Relaxed structures: Ta2Nb3Ru5

One point defect at a time was put into Ta2Nb3Ru5: Ta-on-Ru antisite (next to 4 Nb, 6 Ru and 4 Ta); Ta vacancy. The perfect cell has 30 atoms. Its lattice was held, and the atoms relaxed.

Ta2Nb3Ru5 (P2/m), relaxed in r2SCAN:
{"group": "P2/m", "cell": {"a": 6.927, "b": 3.072, "c": 7.461, "beta": 96.01}, "sites": [["Nb", "1a", 0, 0, 0], ["Nb", "2m", 0.357, 0, 0.1815], ["Ru", "1h", 0.5, 0.5, 0.5], ["Ru", "2n", 0.0821, 0.5, 0.3226], ["Ru", "2n", 0.322, 0.5, 0.8745], ["Ta", "2m", 0.2151, 0, 0.6014]]}

Ta2Nb3Ru5 (P2/m), relaxed in PBEsol:
{"group": "P2/m", "cell": {"a": 6.899, "b": 3.049, "c": 7.414, "beta": 96.05}, "sites": [["Nb", "1a", 0, 0, 0], ["Nb", "2m", 0.3575, 0, 0.1826], ["Ru", "1h", 0.5, 0.5, 0.5], ["Ru", "2n", 0.0825, 0.5, 0.3221], ["Ru", "2n", 0.3215, 0.5, 0.8771], ["Ta", "2m", 0.2153, 0, 0.6025]]}

A neutral Ta-on-Ru antisite (next to 4 Nb, 6 Ru and 4 Ta) in Ta2Nb3Ru5 (P2/m), 30-atom cell, relaxed in r2SCAN:
{"group": "P2/m", "cell": {"a": 6.927, "b": 9.216, "c": 7.461, "beta": 96.01}, "sites": [["Nb", "1b", 0, 0.5, 0], ["Nb", "2i", 0, 0.1675, 0], ["Nb", "2n", 0.358, 0.5, 0.1838], ["Nb", "4o", 0.3646, 0.1681, 0.1847], ["Ru", "2l", 0.5, 0.3349, 0.5], ["Ru", "2m", 0.0788, 0, 0.3186], ["Ru", "2m", 0.3176, 0, 0.8805], ["Ru", "4o", 0.0822, 0.3346, 0.3208], ["Ru", "4o", 0.3199, 0.3338, 0.8766], ["Ta", "1g", 0.5, 0, 0.5], ["Ta", "2n", 0.2156, 0.5, 0.6012], ["Ta", "4o", 0.2103, 0.1674, 0.6024]]}

A neutral Ta-on-Ru antisite (next to 4 Nb, 6 Ru and 4 Ta) in Ta2Nb3Ru5 (P2/m), 30-atom cell, relaxed in PBEsol:
{"group": "P2/m", "cell": {"a": 6.899, "b": 9.146, "c": 7.414, "beta": 96.05}, "sites": [["Nb", "1b", 0, 0.5, 0], ["Nb", "2i", 0, 0.1672, 0], ["Nb", "2n", 0.3588, 0.5, 0.1847], ["Nb", "4o", 0.3648, 0.1681, 0.1861], ["Ru", "2l", 0.5, 0.3351, 0.5], ["Ru", "2m", 0.079, 0, 0.3179], ["Ru", "2m", 0.3176, 0, 0.8822], ["Ru", "4o", 0.0824, 0.3346, 0.3202], ["Ru", "4o", 0.3194, 0.3337, 0.8791], ["Ta", "1g", 0.5, 0, 0.5], ["Ta", "2n", 0.2159, 0.5, 0.6022], ["Ta", "4o", 0.2104, 0.1675, 0.6031]]}

A neutral Ta vacancy in Ta2Nb3Ru5 (P2/m), 30-atom cell, relaxed in r2SCAN:
29
Lattice="-6.9267 0 0.047 0.7302 0 -7.4255 0 -9.2158 0" pbc="T T T"
Ru -1.581 -7.703 -6.469
Ru -1.576 -4.608 -6.451
Ru -1.581 -1.513 -6.469
Nb -3.797 -6.11 -6.045
Nb -3.797 -3.105 -6.045
Nb -3.727 0 -5.909
Ru -5.783 -7.686 -5.122
Ru -5.783 -1.53 -5.122
Ru -5.821 -4.608 -4.969
Ta -1.013 -6.171 -4.408
Ta -1.013 -3.045 -4.408
Ta -0.879 0 -4.386
Ru -3.064 -7.708 -3.736
Ru -3.082 -4.608 -3.681
Ru -3.064 -1.508 -3.736
Ta -5.119 -6.259 -2.927
Ta -5.119 -2.956 -2.927
Ru -0.314 -7.697 -2.356
Ru -0.294 -4.608 -2.385
Ru -0.314 -1.518 -2.356
Nb -2.658 0 -1.479
Nb -2.374 -6.167 -1.367
Nb -2.374 -3.049 -1.367
Ru -4.625 -4.608 -0.928
Ru -4.746 -7.716 -0.772
Ru -4.746 -1.5 -0.772
Nb -0.166 0 -0.09
Nb -0.05 -6.096 -0.008
Nb -0.05 -3.12 -0.008

A neutral Ta vacancy in Ta2Nb3Ru5 (P2/m), 30-atom cell, relaxed in PBEsol:
29
Lattice="-6.8984 0 0.0489 0.7296 0 -7.3775 0 -9.1456 0" pbc="T T T"
Nb 0.691 -6.064 -7.372
Nb 0.691 -3.082 -7.372
Ru -1.559 -7.642 -6.448
Ru -1.564 -4.573 -6.43
Ru -1.559 -1.504 -6.448
Nb -3.785 -6.081 -6.009
Nb -3.785 -3.065 -6.009
Nb -3.736 0 -5.91
Ru -5.772 -7.632 -5.048
Ru -5.772 -1.514 -5.048
Ru -5.801 -4.573 -4.944
Ta -1.02 -6.123 -4.38
Ta -1.02 -3.023 -4.38
Ta -0.907 0 -4.357
Ru -3.059 -7.654 -3.711
Ru -3.078 -4.573 -3.657
Ru -3.059 -1.492 -3.711
Ta -5.102 -6.209 -2.908
Ta -5.102 -2.937 -2.908
Ru -0.298 -4.573 -2.358
Ru -0.313 -7.641 -2.325
Ru -0.313 -1.504 -2.325
Nb -2.573 0 -1.46
Nb -2.373 -6.116 -1.365
Nb -2.373 -3.029 -1.365
Ru -4.621 -4.573 -0.908
Ru -4.703 -7.663 -0.801
Ru -4.703 -1.483 -0.801
Nb -0.125 0 -0.038
